Relaxed structures: Al3V3N8

Biaxial strain was applied to Al3V3N8 in the (100) plane. Positive strain is tensile. Indices refer to the conventional cell of the ordered crystal (Pm). The atoms and the rest of the lattice relaxed, so that the only stress is the imposed one.

Al3V3N8 (Pm), +0.5% biaxial strain in the (100) plane, relaxed in PBEsol:
{"group": "Pm", "cell": {"a": 7.47, "b": 3.192, "c": 7.83, "beta": 117.7}, "sites": [["Al", "1a", 0.7141, 0, 0.5894], ["Al", "1a", 0.87, 0, 0.2199], ["Al", "1b", 0.558, 0.5, 0.8374], ["N", "1a", 0.0091, 0, 0.7411], ["N", "1a", 0.344, 0, 0.3353], ["N", "1a", 0.6242, 0, 0.9838], ["N", "1a", 0.7103, 0, 0.3489], ["N", "1b", 0.0145, 0.5, 0.2672], ["N", "1b", 0.2707, 0.5, 0.6514], ["N", "1b", 0.352, 0.5, 0.0374], ["N", "1b", 0.6258, 0.5, 0.6411], ["V", "1a", 0.4797, 0, 0.1471], ["V", "1b", 0.1424, 0.5, 0.7874], ["V", "1b", 0.2852, 0.5, 0.4126]]}

Al3V3N8 (Pm), +1% biaxial strain in the (100) plane, relaxed in PBEsol:
{"group": "Pm", "cell": {"a": 7.455, "b": 3.207, "c": 7.869, "beta": 117.99}, "sites": [["Al", "1a", 0.7126, 0, 0.5881], ["Al", "1a", 0.8703, 0, 0.2212], ["Al", "1b", 0.5597, 0.5, 0.8383], ["N", "1a", 0.0096, 0, 0.7393], ["N", "1a", 0.3442, 0, 0.3367], ["N", "1a", 0.6241, 0, 0.984], ["N", "1a", 0.7093, 0, 0.3485], ["N", "1b", 0.014, 0.5, 0.2685], ["N", "1b", 0.2711, 0.5, 0.6514], ["N", "1b", 0.3516, 0.5, 0.037], ["N", "1b", 0.6271, 0.5, 0.6421], ["V", "1a", 0.4784, 0, 0.1457], ["V", "1b", 0.142, 0.5, 0.7858], ["V", "1b", 0.2861, 0.5, 0.4134]]}

Al3V3N8 (Pm), +1.5% biaxial strain in the (100) plane, relaxed in PBEsol:
{"group": "Pm", "cell": {"a": 7.442, "b": 3.223, "c": 7.884, "beta": 117.95}, "sites": [["Al", "1a", 0.3518, 0, 0.2228], ["Al", "1a", 0.8759, 0, 0.5867], ["Al", "1b", 0.2777, 0.5, 0.8388], ["N", "1a", 0.3603, 0, 0.9842], ["N", "1a", 0.6398, 0, 0.3479], ["N", "1a", 0.7274, 0, 0.7372], ["N", "1a", 0.9944, 0, 0.3389], ["N", "1b", 0.0148, 0.5, 0.6435], ["N", "1b", 0.2563, 0.5, 0.2696], ["N", "1b", 0.3801, 0.5, 0.6516], ["N", "1b", 0.6859, 0.5, 0.0367], ["V", "1a", 0.6656, 0, 0.1434], ["V", "1b", 0.1274, 0.5, 0.4144], ["V", "1b", 0.6428, 0.5, 0.7842]]}

Al3V3N8 (Pm), +1.5% biaxial strain in the (100) plane, other dimensions held, relaxed in PBEsol:
{"group": "Pm", "cell": {"a": 7.51, "b": 3.223, "c": 7.908, "beta": 117.76}, "sites": [["Al", "1a", 0.7147, 0, 0.5886], ["Al", "1a", 0.8694, 0, 0.2233], ["Al", "1b", 0.5611, 0.5, 0.8367], ["N", "1a", 0.0116, 0, 0.7356], ["N", "1a", 0.3407, 0, 0.3397], ["N", "1a", 0.6244, 0, 0.9843], ["N", "1a", 0.7036, 0, 0.3459], ["N", "1b", 0.0115, 0.5, 0.2715], ["N", "1b", 0.2751, 0.5, 0.6544], ["N", "1b", 0.3505, 0.5, 0.0369], ["N", "1b", 0.6321, 0.5, 0.6442], ["V", "1a", 0.4794, 0, 0.1404], ["V", "1b", 0.1436, 0.5, 0.7854], ["V", "1b", 0.2824, 0.5, 0.4132]]}
